Trigonal SrMgCu2Ag2 from first principles

This crystal was derived from SrMgAu2Zn2 (P-3m1) by replacing Au by Cu, then replacing Zn by Ag.

Method
The geometry is from r2SCAN (our DFT code, 500 eV cutoff) under symmetry constraints. Values from the hybrid HSE06 (our DFT code), PBEsol (our DFT code) and the machine-learned potential PET-OMAD-S follow a separate relaxation.

Computing times, on virtual CPUs of a shared AMD EPYC server
Method | k-points | One run
r2SCAN (our DFT code) | 11×11×6 | 60 s on 1 CPU
PBEsol (our DFT code) | 11×11×6 | 53 s on 1 CPU
r2SCAN-L (VASP) | 11×11×6 | not given
r2SCAN+SOC (our DFT code) | 11×11×6 | 60 s on 2 CPUs
HSE06 (our DFT code) | 9×9×5 | 47 s on 8 CPUs
HSE12s (our DFT code) | 9×9×5 | 48 s on 8 CPUs
PET-OMAD-S | n/a | under 1 s on 1 CPU
One run is the wall time to compute the 6-atom cell from scratch, at fixed geometry with those k-points, plus any analysis of its bands, orbitals and charges, which differs between methods.

HSE06 tends to make a metal's bands too wide and its moments too large, so a GGA is often nearer to measurement. The density of states is a broadened average over interpolated bands, and can be 20% or more from the value at the Fermi level itself.

Properties
Property | r2SCAN | HSE06 | PBEsol | PET-OMAD-S
Formation energy (eV/atom) | −0.075 | −0.100 | −0.077 | −0.066
Volume per atom (Å³) | 20.61 | 21.35 | 20.04 | 20.01
Bulk modulus (GPa) | n/a | 50 | 60 | 56
Density of states at E_F (states/eV per atom) | 0.39 | 0.33 | 0.40 | n/a
Shear modulus (GPa) | n/a | 17 | 19 | 22
Debye temperature from elasticity (K) | n/a | 202 | 217 | 228
Highest phonon at Γ (cm⁻¹) | 210 | 196 | 216 | 213

It has no band gap in r2SCAN. It has none in HSE06 or HSE12s either.

Stability
At 0 K, r2SCAN finds no imaginary vibration at the zone centre.

Structure
{"space_group": "P-3m1 (No. 164)", "abc_angstrom": [4.449, 4.449, 7.215], "angles": [90, 90, 120], "sites": [["Mg", "1b", 0, 0, 0.5], ["Ag", "2d", 0.6667, 0.3333, 0.3095], ["Sr", "1a", 0, 0, 0], ["Cu", "2d", 0.3333, 0.6667, 0.3164]]}